Relaxed structures: Sc4AlInN6

Films of Sc4AlInN6 with (010) faces were cut to different thicknesses. Each has the bulk's composition, and bare surfaces. Indices refer to the conventional cell of the ordered crystal (C2/m). The in-plane lattice was held at the bulk's, and all atoms relaxed.

The (010) surface of Sc4AlInN6 (C2/m), 4.7 Å film, relaxed in r2SCAN:
12
Lattice="5.4759 0.0007 0 -1.8338 5.1686 0 0 0 16.119" pbc="T T F"
Sc 2.738 0 6.596
N 0.847 1.202 6.577
Sc -0.917 2.584 6.596
N 2.795 3.967 6.577
Al 0 0 8.059
N 3.746 1.223 8.059
In 1.821 2.585 8.059
N -0.104 3.946 8.059
Sc 2.738 0 9.523
N 0.847 1.202 9.542
Sc -0.917 2.584 9.523
N 2.795 3.967 9.542

The (010) surface of Sc4AlInN6 (C2/m), 9.4 Å film, relaxed in r2SCAN:
24
Lattice="5.4759 0.0007 0 -1.8338 5.1686 0 0 0 20.7975" pbc="T T F"
N 0.865 1.229 6.533
N 2.777 3.941 6.533
Sc 2.738 0 6.599
Sc -0.917 2.584 6.609
Al 0 0 7.739
N 3.777 1.198 7.949
In 1.821 2.585 7.95
N -0.135 3.971 7.949
Sc 2.738 0 9.669
N 0.909 1.283 9.681
Sc -0.917 2.584 9.699
N 2.733 3.886 9.681
Sc 0 0 11.099
N 3.65 1.302 11.116
Sc 1.821 2.585 11.129
N -0.008 3.868 11.116
In 2.738 0 12.848
N 0.782 1.387 12.849
N 2.861 3.782 12.849
Al -0.917 2.584 13.059
Sc 0 0 14.188
Sc 1.821 2.585 14.198
N 3.694 1.356 14.265
N -0.052 3.813 14.265

The (010) surface of Sc4AlInN6 (C2/m), 14.0 Å film, relaxed in r2SCAN:
36
Lattice="5.4759 0.0007 0 -1.8338 5.1686 0 0 0 25.476" pbc="T T F"
N 0.858 1.219 6.531
N 2.784 3.951 6.531
Sc 2.738 0 6.593
Sc -0.917 2.584 6.596
Al 0 0 7.791
In 1.821 2.585 7.94
N 3.771 1.205 7.958
N -0.129 3.964 7.958
Sc 2.738 0 9.642
N 0.912 1.263 9.635
Sc -0.917 2.584 9.649
N 2.73 3.907 9.635
Sc 0 0 11.147
N 3.674 1.337 11.161
Sc 1.821 2.585 11.167
N -0.032 3.832 11.161
In 2.738 0 12.738
N 0.768 1.396 12.738
Al -0.917 2.584 12.738
N 2.874 3.773 12.738
Sc 0 0 14.329
N 3.674 1.337 14.315
Sc 1.821 2.585 14.309
N -0.032 3.832 14.315
Sc 2.738 0 15.834
N 0.912 1.263 15.841
Sc -0.917 2.584 15.827
N 2.73 3.907 15.841
N 3.771 1.205 17.518
In 1.821 2.585 17.536
N -0.129 3.964 17.518
Al 0 0 17.685
Sc 2.738 0 18.883
N 0.858 1.219 18.945
Sc -0.917 2.584 18.88
N 2.784 3.951 18.945

The (010) surface of Sc4AlInN6 (C2/m), 14.0 Å film, relaxed in PBEsol:
36
Lattice="5.4522 0.0001 0 -1.8265 5.1458 0 0 0 25.476" pbc="T T F"
Sc 2.726 0 6.63
N 0.851 1.207 6.557
Sc -0.913 2.573 6.632
N 2.775 3.938 6.557
Al 0 0 7.855
N 3.752 1.201 7.995
In 1.813 2.573 7.961
N -0.127 3.945 7.995
Sc 2.726 0 9.664
N 0.904 1.249 9.657
Sc -0.913 2.573 9.664
N 2.722 3.897 9.657
Sc 0 0 11.159
N 3.658 1.334 11.162
Sc 1.813 2.573 11.171
N -0.032 3.812 11.162
In 2.726 0 12.738
N 0.765 1.391 12.738
Al -0.913 2.573 12.738
N 2.861 3.755 12.738
Sc 0 0 14.317
N 3.658 1.334 14.314
Sc 1.813 2.573 14.305
N -0.032 3.812 14.314
Sc 2.726 0 15.812
N 0.904 1.249 15.819
Sc -0.913 2.573 15.812
N 2.722 3.897 15.819
N 3.752 1.201 17.481
In 1.813 2.573 17.515
N -0.127 3.945 17.481
Al 0 0 17.621
Sc 2.726 0 18.845
Sc -0.913 2.573 18.844
N 0.851 1.207 18.919
N 2.775 3.938 18.919
